Relaxed structures: PbSn3O8

In PbSn3O8, every Sn atom was replaced by Ti, V or Ge. Each began in the structure of PbSn3O8, and the atoms and the lattice relaxed within its symmetry.

PbGe3O8 (Cmmm), relaxed in PBEsol:
{"group": "Cmmm", "cell": {"a": 6.382, "b": 6.534, "c": 6.053}, "sites": [["Ge", "2c", 0, 0.5, 0.5], ["Ge", "4k", 0, 0, 0.2606], ["O", "4i", 0, 0.1741, 0], ["O", "4j", 0, 0.1943, 0.5], ["O", "8o", 0.203, 0.5, 0.2758], ["Pb", "2b", 0, 0.5, 0]]}

PbGe3O8 (Cmmm), held on the lattice of PbSn3O8, relaxed in PBEsol:
{"group": "Cmmm", "cell": {"a": 6.811, "b": 6.831, "c": 6.522}, "sites": [["Ge", "2c", 0, 0.5, 0.5], ["Ge", "4k", 0, 0, 0.2647], ["O", "4i", 0, 0.1717, 0], ["O", "4j", 0, 0.1863, 0.5], ["O", "8o", 0.1967, 0.5, 0.2775], ["Pb", "2b", 0, 0.5, 0]]}
